Relaxed structures: Si8CGe7

The amount of As in Si8CGe7 was varied, by putting it in place of one Ge atom (site 2 of 4) in cells of 32 and 16 atoms. In each cell the atoms and the lattice relaxed.

Si8CGe7 (Amm2), relaxed in PBEsol (GPAW):
{"group": "Amm2", "cell": {"a": 3.829, "b": 15.261, "c": 10.786}, "sites": [["C", "2a", 0, 0, 0.249], ["Ge", "2a", 0, 0, 0.7472], ["Ge", "4d", 0, 0.2491, 0.25], ["Ge", "4e", 0.5, 0.1185, 0.0174], ["Ge", "4e", 0.5, 0.1203, 0.4828], ["Si", "2b", 0.5, 0, 0.338], ["Si", "2b", 0.5, 0, 0.8763], ["Si", "4d", 0, 0.1055, 0.1493], ["Si", "4d", 0, 0.1246, 0.6138], ["Si", "4e", 0.5, 0.2425, 0.8814]]}

Si8CGe7 (Amm2), relaxed in RPBE (VASP):
{"group": "Amm2", "cell": {"a": 3.895, "b": 15.52, "c": 10.981}, "sites": [["C", "2a", 0, 0, 0.2467], ["Ge", "2a", 0, 0, 0.7474], ["Ge", "4d", 0, 0.2486, 0.2505], ["Ge", "4e", 0.5, 0.1183, 0.0162], ["Ge", "4e", 0.5, 0.1211, 0.4844], ["Si", "2b", 0.5, 0, 0.3401], ["Si", "2b", 0.5, 0, 0.8759], ["Si", "4d", 0, 0.1052, 0.1479], ["Si", "4d", 0, 0.1247, 0.6149], ["Si", "4e", 0.5, 0.243, 0.881]]}

Si8CGe7 (Amm2), relaxed in TPSS (VASP):
{"group": "Amm2", "cell": {"a": 3.852, "b": 15.351, "c": 10.854}, "sites": [["C", "2a", 0, 0, 0.2474], ["Ge", "2a", 0, 0, 0.7473], ["Ge", "4d", 0, 0.249, 0.2503], ["Ge", "4e", 0.5, 0.1183, 0.0171], ["Ge", "4e", 0.5, 0.1209, 0.4833], ["Si", "2b", 0.5, 0, 0.3395], ["Si", "2b", 0.5, 0, 0.8762], ["Si", "4d", 0, 0.1055, 0.1488], ["Si", "4d", 0, 0.1246, 0.614], ["Si", "4e", 0.5, 0.2424, 0.8813]]}

As substituting for Ge (site 2 of 4) in Si8CGe7 (Amm2), 7.14% As, relaxed in r2SCAN (VASP):
{"group": "Imm2", "cell": {"a": 7.706, "b": 15.209, "c": 10.698}, "sites": [["As", "2a", 0, 0, 0.2518], ["C", "2a", 0, 0, 0.75], ["C", "2b", 0, 0.5, 0.2504], ["Ge", "2b", 0, 0.5, 0.7554], ["Ge", "4d", 0, 0.2484, 0.7493], ["Ge", "4d", 0, 0.2523, 0.2473], ["Ge", "8e", 0.2483, 0.1195, 0.9825], ["Ge", "8e", 0.2492, 0.3816, 0.0163], ["Si", "4c", 0.246, 0.5, 0.6218], ["Si", "4c", 0.2494, 0, 0.6668], ["Si", "4d", 0, 0.105, 0.851], ["Si", "4d", 0, 0.1265, 0.3871], ["Si", "4d", 0, 0.3743, 0.8863], ["Si", "4d", 0, 0.3956, 0.3531], ["Si", "8e", 0.2485, 0.2561, 0.618]]}

As substituting for Ge (site 2 of 4) in Si8CGe7 (Amm2), 7.14% As, relaxed in PBEsol (GPAW):
{"group": "Imm2", "cell": {"a": 7.718, "b": 15.23, "c": 10.702}, "sites": [["As", "2a", 0, 0, 0.252], ["C", "2a", 0, 0, 0.7485], ["C", "2b", 0, 0.5, 0.249], ["Ge", "2b", 0, 0.5, 0.756], ["Ge", "4d", 0, 0.2487, 0.7495], ["Ge", "4d", 0, 0.2523, 0.2472], ["Ge", "8e", 0.2481, 0.1193, 0.981], ["Ge", "8e", 0.2494, 0.3824, 0.0178], ["Si", "4c", 0.2462, 0.5, 0.6219], ["Si", "4c", 0.2496, 0, 0.6696], ["Si", "4d", 0, 0.1046, 0.8493], ["Si", "4d", 0, 0.1265, 0.3878], ["Si", "4d", 0, 0.3742, 0.8876], ["Si", "4d", 0, 0.3962, 0.3519], ["Si", "8e", 0.2483, 0.2565, 0.6175]]}

As substituting for Ge (site 2 of 4) in Si8CGe7 (Amm2), 14.3% As, relaxed in r2SCAN (VASP):
16
Lattice="3.8878 0 0 0 7.5859 5.3114 0 -7.5859 5.3114" pbc="T T T"
Si 0 -1.576 1.564
Si 0 1.576 1.564
Ge 0 -3.753 2.688
C 0 0 2.662
Ge 0 3.753 2.688
Si 1.944 0 3.492
Si 1.944 -3.871 4.066
Si 1.944 3.871 4.066
Ge 1.944 -1.766 5.143
Ge 1.944 1.766 5.143
Ge 1.944 -5.767 5.501
Ge 1.944 5.767 5.501
Si 0 -1.927 6.508
Si 0 1.927 6.508
As 0 0 7.94
Si 1.944 0 9.325

As substituting for Ge (site 2 of 4) in Si8CGe7 (Amm2), 14.3% As, relaxed in PBEsol (GPAW):
16
Lattice="3.8907 0 0 0 7.5967 5.3145 0 -7.5967 5.3145" pbc="T T T"
Si 0 -1.571 1.578
Si 0 1.571 1.578
Ge 0 -3.757 2.689
C 0 0 2.678
Ge 0 3.757 2.689
Si 1.945 0 3.464
Si 1.945 -3.879 4.076
Si 1.945 3.879 4.076
Ge 1.945 -1.753 5.133
Ge 1.945 1.753 5.133
Ge 1.945 -5.778 5.518
Ge 1.945 5.778 5.518
Si 0 -1.932 6.503
Si 0 1.932 6.503
As 0 0 7.937
Si 1.945 0 9.331

As substituting for Ge (site 2 of 4) in Si8CGe7 (Amm2), 14.3% As, relaxed in RPBE (VASP):
16
Lattice="3.957 0 0 0 7.7268 5.4156 0 -7.7268 5.4156" pbc="T T T"
Si 0 -1.592 1.603
Si 0 1.592 1.603
Ge 0 -3.817 2.745
C 0 0 2.713
Ge 0 3.817 2.745
Si 1.979 0 3.537
Si 1.979 -3.941 4.151
Si 1.979 3.941 4.151
Ge 1.979 -1.793 5.238
Ge 1.979 1.793 5.238
Ge 1.979 -5.879 5.614
Ge 1.979 5.879 5.614
Si 0 -1.962 6.637
Si 0 1.962 6.637
As 0 0 8.092
Si 1.979 0 9.504

As substituting for Ge (site 2 of 4) in Si8CGe7 (Amm2), 14.3% As, relaxed in TPSS (VASP):
16
Lattice="3.9188 0 0 0 7.6352 5.3416 0 -7.6352 5.3416" pbc="T T T"
Si 0 -1.576 1.585
Si 0 1.576 1.585
Ge 0 -3.776 2.706
C 0 0 2.683
Ge 0 3.776 2.706
Si 1.959 0 3.483
Si 1.959 -3.901 4.097
Si 1.959 3.901 4.097
Ge 1.959 -1.766 5.159
Ge 1.959 1.766 5.159
Ge 1.959 -5.812 5.547
Ge 1.959 5.812 5.547
Si 0 -1.938 6.536
Si 0 1.938 6.536
As 0 0 7.982
Si 1.959 0 9.373
